Relaxed structures: Ca5ZnO6

In Ca5ZnO6, a fraction x of the Zn atoms was replaced by Cd. Every composition used one cell of 24 atoms with 2 of these sites, and the atoms and the lattice relaxed.

Ca5ZnO6 (P2/m), relaxed in revPBE+D3(BJ) (CP2K):
{"group": "P2/m", "cell": {"a": 5.799, "b": 3.342, "c": 8.148, "beta": 90.48}, "sites": [["Ca", "1f", 0, 0.5, 0.5], ["Ca", "2m", 0.1713, 0, 0.1695], ["Ca", "2n", 0.3345, 0.5, 0.8261], ["O", "1b", 0, 0.5, 0], ["O", "1d", 0.5, 0, 0], ["O", "2m", 0.1671, 0, 0.6646], ["O", "2n", 0.3442, 0.5, 0.3455], ["Zn", "1g", 0.5, 0, 0.5]]}

Ca10ZnCdO12 (C2/m), relaxed in PBE (VASP):
{"group": "C2/m", "cell": {"a": 11.764, "b": 6.79, "c": 10.117, "beta": 125.1}, "sites": [["Ca", "4f", 0.25, 0.25, 0.5], ["Ca", "4i", 0.001, 0, 0.8328], ["Ca", "4i", 0.0019, 0.5, 0.8332], ["Ca", "8j", 0.2469, 0.2516, 0.8278], ["Cd", "2c", 0, 0, 0.5], ["O", "4g", 0, 0.2472, 0], ["O", "4i", 0.2448, 0.5, 0.33], ["O", "4i", 0.2478, 0, 0.9973], ["O", "4i", 0.25, 0.5, 0.6652], ["O", "8j", 0.0001, 0.2601, 0.3391], ["Zn", "2d", 0, 0.5, 0.5]]}

Ca10ZnCdO12 (C2/m), relaxed in revPBE+D3(BJ) (CP2K):
{"group": "C2/m", "cell": {"a": 11.668, "b": 6.74, "c": 10.038, "beta": 125.13}, "sites": [["Ca", "4f", 0.25, 0.25, 0.5], ["Ca", "4i", 0.0006, 0, 0.8319], ["Ca", "4i", 0.0019, 0.5, 0.8334], ["Ca", "8j", 0.2469, 0.2517, 0.8279], ["Cd", "2c", 0, 0, 0.5], ["O", "4g", 0, 0.2472, 0], ["O", "4i", 0.245, 0.5, 0.3301], ["O", "4i", 0.2477, 0, 0.9971], ["O", "4i", 0.2489, 0.5, 0.6644], ["O", "8j", 0.0004, 0.26, 0.3392], ["Zn", "2d", 0, 0.5, 0.5]]}

Ca5CdO6 (P2/m), relaxed in r2SCAN (VASP):
{"group": "P2/m", "cell": {"a": 5.867, "b": 3.395, "c": 8.282, "beta": 90.13}, "sites": [["Ca", "1f", 0, 0.5, 0.5], ["Ca", "2m", 0.1682, 0, 0.1661], ["Ca", "2n", 0.3343, 0.5, 0.8301], ["Cd", "1g", 0.5, 0, 0.5], ["O", "1b", 0, 0.5, 0], ["O", "1d", 0.5, 0, 0], ["O", "2m", 0.1629, 0, 0.6679], ["O", "2n", 0.332, 0.5, 0.3324]]}

Ca5CdO6 (P2/m), relaxed in PBE (VASP):
{"group": "P2/m", "cell": {"a": 5.91, "b": 3.421, "c": 8.342, "beta": 90.13}, "sites": [["Ca", "1f", 0, 0.5, 0.5], ["Ca", "2m", 0.1682, 0, 0.1655], ["Ca", "2n", 0.3343, 0.5, 0.8299], ["Cd", "1g", 0.5, 0, 0.5], ["O", "1b", 0, 0.5, 0], ["O", "1d", 0.5, 0, 0], ["O", "2m", 0.1615, 0, 0.6686], ["O", "2n", 0.331, 0.5, 0.3311]]}

Ca5CdO6 (P2/m), relaxed in revPBE+D3(BJ) (CP2K):
{"group": "P2/m", "cell": {"a": 5.865, "b": 3.395, "c": 8.277, "beta": 90.14}, "sites": [["Ca", "1f", 0, 0.5, 0.5], ["Ca", "2m", 0.1683, 0, 0.1656], ["Ca", "2n", 0.3343, 0.5, 0.8299], ["Cd", "1g", 0.5, 0, 0.5], ["O", "1b", 0, 0.5, 0], ["O", "1d", 0.5, 0, 0], ["O", "2m", 0.1615, 0, 0.6684], ["O", "2n", 0.3309, 0.5, 0.3313]]}
